Relaxed structures: MgGaAlSe2Te2

In MgGaAlSe2Te2, every Al atom was replaced by Sc, In or Tl. Each began in the structure of MgGaAlSe2Te2, and the atoms and the lattice relaxed within its symmetry.

MgGaAlSe2Te2 (C2), relaxed in r2SCAN (our DFT code):
{"group": "C2", "cell": {"a": 8.39, "b": 11.191, "c": 5.948, "beta": 133.1}, "sites": [["Al", "2b", 0, 0.7289, 0.5], ["Ga", "2a", 0, 0.4916, 0], ["Mg", "2a", 0, 0.0023, 0], ["Se", "4c", 0.2249, 0.6227, 0.9824], ["Te", "4c", 0.2278, 0.3523, 0.4841]]}

MgGaAlSe2Te2 (C2), relaxed in r2SCAN+rVV10 (our DFT code):
{"group": "C2", "cell": {"a": 8.348, "b": 11.109, "c": 5.909, "beta": 133.17}, "sites": [["Al", "2b", 0, 0.7291, 0.5], ["Ga", "2a", 0, 0.4915, 0], ["Mg", "2a", 0, 0.0027, 0], ["Se", "4c", 0.2276, 0.6238, 0.9878], ["Te", "4c", 0.2256, 0.3511, 0.4849]]}

MgGaAlSe2Te2 (C2), relaxed in vdW-DF (SIESTA):
{"group": "C2", "cell": {"a": 8.593, "b": 11.585, "c": 6.107, "beta": 133.32}, "sites": [["Al", "2b", 0, 0.7301, 0.5], ["Ga", "2a", 0, 0.4911, 0], ["Mg", "2a", 0, 0.0008, 0], ["Se", "4c", 0.2301, 0.6243, 0.9859], ["Te", "4c", 0.2287, 0.3511, 0.4884]]}

MgGaScSe2Te2 (C2), relaxed in PBEsol (our DFT code):
{"group": "C2", "cell": {"a": 8.257, "b": 11.756, "c": 5.884, "beta": 133.05}, "sites": [["Ga", "2a", 0, 0.493, 0], ["Mg", "2a", 0, 0.0002, 0], ["Sc", "2b", 0, 0.7238, 0.5], ["Se", "4c", 0.2463, 0.6201, 0.0258], ["Te", "4c", 0.2159, 0.3579, 0.4814]]}

MgGaScSe2Te2 (C2), relaxed in LDA (GPAW):
{"group": "C2", "cell": {"a": 8.17, "b": 11.532, "c": 5.829, "beta": 133.2}, "sites": [["Ga", "2a", 0, 0.4925, 0], ["Mg", "2a", 0, 0.0009, 0], ["Sc", "2b", 0, 0.7228, 0.5], ["Se", "4c", 0.2498, 0.122, 0.9679], ["Te", "4c", 0.2153, 0.3564, 0.4828]]}

MgGaScSe2Te2 (C2), relaxed in r2SCAN+rVV10 (our DFT code):
{"group": "C2", "cell": {"a": 8.286, "b": 11.933, "c": 5.893, "beta": 133.16}, "sites": [["Ga", "2a", 0, 0.493, 0], ["Mg", "2a", 0, 0.0003, 0], ["Sc", "2b", 0, 0.7248, 0.5], ["Se", "4c", 0.2438, 0.6172, 0.0201], ["Te", "4c", 0.2194, 0.3603, 0.4821]]}

MgGaScSe2Te2 (C2), relaxed in vdW-DF (SIESTA):
{"group": "C2", "cell": {"a": 8.557, "b": 12.339, "c": 6.1, "beta": 133.32}, "sites": [["Ga", "2a", 0, 0.4917, 0], ["Mg", "2a", 0, 0.9999, 0], ["Sc", "2b", 0, 0.7263, 0.5], ["Se", "4c", 0.2415, 0.6181, 0.0093], ["Te", "4c", 0.2244, 0.3594, 0.4875]]}

MgGaInSe2Te2 (C2), relaxed in PBEsol (our DFT code):
{"group": "C2", "cell": {"a": 8.35, "b": 11.619, "c": 5.881, "beta": 133.57}, "sites": [["Ga", "2a", 0, 0.4922, 0], ["In", "2b", 0, 0.7327, 0.5], ["Mg", "2a", 0, 0.0013, 0], ["Se", "4c", 0.2484, 0.6186, 0.0317], ["Te", "4c", 0.2063, 0.3547, 0.4838]]}

MgGaInSe2Te2 (C2), relaxed in LDA (GPAW):
{"group": "C2", "cell": {"a": 8.26, "b": 11.461, "c": 5.809, "beta": 133.78}, "sites": [["Ga", "2a", 0, 0.4916, 0], ["In", "2b", 0, 0.7332, 0.5], ["Mg", "2a", 0, 0.002, 0], ["Se", "4c", 0.2484, 0.1198, 0.9634], ["Te", "4c", 0.2057, 0.3533, 0.4856]]}

MgGaInSe2Te2 (C2), relaxed in r2SCAN+rVV10 (our DFT code):
{"group": "C2", "cell": {"a": 8.389, "b": 11.675, "c": 5.91, "beta": 133.66}, "sites": [["Ga", "2a", 0, 0.4925, 0], ["In", "2b", 0, 0.7323, 0.5], ["Mg", "2a", 0, 0.0016, 0], ["Se", "4c", 0.246, 0.6166, 0.0259], ["Te", "4c", 0.2108, 0.3567, 0.4841]]}

MgGaInSe2Te2 (C2), relaxed in vdW-DF (SIESTA):
{"group": "C2", "cell": {"a": 8.651, "b": 12.244, "c": 6.136, "beta": 133.73}, "sites": [["Ga", "2a", 0, 0.4923, 0], ["In", "2b", 0, 0.7325, 0.5], ["Mg", "2a", 0, 0.9995, 0], ["Se", "4c", 0.2493, 0.6162, 0.0254], ["Te", "4c", 0.2127, 0.3581, 0.4865]]}

MgGaTlSe2Te2 (C2), relaxed in PBEsol (our DFT code):
{"group": "C2", "cell": {"a": 8.328, "b": 11.846, "c": 5.852, "beta": 133.68}, "sites": [["Ga", "2a", 0, 0.4929, 0], ["Mg", "2a", 0, 0.001, 0], ["Se", "4c", 0.2437, 0.1155, 0.9517], ["Te", "4c", 0.1968, 0.356, 0.4831], ["Tl", "2b", 0, 0.7358, 0.5]]}

MgGaTlSe2Te2 (C2), relaxed in LDA (GPAW):
{"group": "C2", "cell": {"a": 8.248, "b": 11.649, "c": 5.786, "beta": 133.93}, "sites": [["Ga", "2a", 0, 0.4922, 0], ["Mg", "2a", 0, 0.0017, 0], ["Se", "4c", 0.2408, 0.117, 0.9476], ["Te", "4c", 0.197, 0.3544, 0.485], ["Tl", "2b", 0, 0.7363, 0.5]]}

MgGaTlSe2Te2 (C2), relaxed in r2SCAN+rVV10 (our DFT code):
{"group": "C2", "cell": {"a": 8.38, "b": 11.871, "c": 5.891, "beta": 133.77}, "sites": [["Ga", "2a", 0, 0.4931, 0], ["Mg", "2a", 0, 0.0013, 0], ["Se", "4c", 0.2467, 0.1136, 0.9587], ["Te", "4c", 0.2019, 0.3578, 0.4834], ["Tl", "2b", 0, 0.7356, 0.5]]}

MgGaTlSe2Te2 (C2), relaxed in vdW-DF (SIESTA):
{"group": "C2", "cell": {"a": 8.606, "b": 12.653, "c": 6.11, "beta": 133.72}, "sites": [["Ga", "2a", 0, 0.4933, 0], ["Mg", "2a", 0, 0.9991, 0], ["Se", "4c", 0.2404, 0.1117, 0.9533], ["Te", "4c", 0.2015, 0.3616, 0.4852], ["Tl", "2b", 0, 0.7339, 0.5]]}

MgGaScSe2Te2 (C2), held on the lattice of MgGaAlSe2Te2, relaxed in r2SCAN (our DFT code):
{"group": "C2", "cell": {"a": 8.39, "b": 11.19, "c": 5.948, "beta": 133.1}, "sites": [["Ga", "2a", 0, 0.4931, 0], ["Mg", "2a", 0, 0.0019, 0], ["Sc", "2b", 0, 0.7224, 0.5], ["Se", "4c", 0.2479, 0.621, 0.0288], ["Te", "4c", 0.216, 0.3567, 0.4828]]}

MgGaScSe2Te2 (C2), held on the lattice of MgGaAlSe2Te2, relaxed in PBEsol (our DFT code):
{"group": "C2", "cell": {"a": 8.321, "b": 11.032, "c": 5.892, "beta": 133.06}, "sites": [["Ga", "2a", 0, 0.4934, 0], ["Mg", "2a", 0, 0.0024, 0], ["Sc", "2b", 0, 0.7206, 0.5], ["Se", "4c", 0.2467, 0.1252, 0.9594], ["Te", "4c", 0.2115, 0.3531, 0.4828]]}

MgGaScSe2Te2 (C2), held on the lattice of MgGaAlSe2Te2, relaxed in LDA (GPAW):
{"group": "C2", "cell": {"a": 8.228, "b": 10.931, "c": 5.822, "beta": 133.18}, "sites": [["Ga", "2a", 0, 0.4929, 0], ["Mg", "2a", 0, 0.0029, 0], ["Sc", "2b", 0, 0.7201, 0.5], ["Se", "4c", 0.2438, 0.1262, 0.9555], ["Te", "4c", 0.212, 0.3523, 0.4845]]}

MgGaScSe2Te2 (C2), held on the lattice of MgGaAlSe2Te2, relaxed in r2SCAN+rVV10 (our DFT code):
{"group": "C2", "cell": {"a": 8.348, "b": 11.109, "c": 5.909, "beta": 133.17}, "sites": [["Ga", "2a", 0, 0.4934, 0], ["Mg", "2a", 0, 0.0023, 0], ["Sc", "2b", 0, 0.7217, 0.5], ["Se", "4c", 0.2487, 0.1223, 0.9645], ["Te", "4c", 0.2144, 0.3555, 0.4834]]}

MgGaScSe2Te2 (C2), held on the lattice of MgGaAlSe2Te2, relaxed in vdW-DF (SIESTA):
{"group": "C2", "cell": {"a": 8.594, "b": 11.585, "c": 6.107, "beta": 133.32}, "sites": [["Ga", "2a", 0, 0.4917, 0], ["Mg", "2a", 0, 0.001, 0], ["Sc", "2b", 0, 0.7247, 0.5], ["Se", "4c", 0.2477, 0.6223, 0.0221], ["Te", "4c", 0.2195, 0.3555, 0.4879]]}
